Relaxed structures: Mg

Biaxial strain was applied to pure Mg in the (11-20) plane. Positive strain is tensile. The atoms and the rest of the lattice relaxed, so that the only stress is the imposed one.

Mg (P63/mmc), -0.8% biaxial strain in the (11-20) plane, relaxed in PBEsol (VASP):
{"group": "Cmcm", "cell": {"a": 3.188, "b": 5.456, "c": 5.111}, "sites": [["Mg", "4c", 0, 0.332, 0.75]]}

Mg (P63/mmc), -1.6% biaxial strain in the (11-20) plane, relaxed in PBEsol (VASP):
{"group": "Cmcm", "cell": {"a": 3.204, "b": 5.412, "c": 5.07}, "sites": [["Mg", "4c", 0, 0.3305, 0.75]]}

Mg (P63/mmc), -2.4% biaxial strain in the (11-20) plane, relaxed in PBEsol (VASP):
{"group": "Cmcm", "cell": {"a": 3.231, "b": 5.368, "c": 5.029}, "sites": [["Mg", "4c", 0, 0.3283, 0.75]]}

Mg (P63/mmc), -2.4% biaxial strain in the (11-20) plane, other dimensions held, relaxed in PBEsol (VASP):
{"group": "Cmcm", "cell": {"a": 3.175, "b": 5.368, "c": 5.029}, "sites": [["Mg", "4c", 0, 0.3304, 0.75]]}
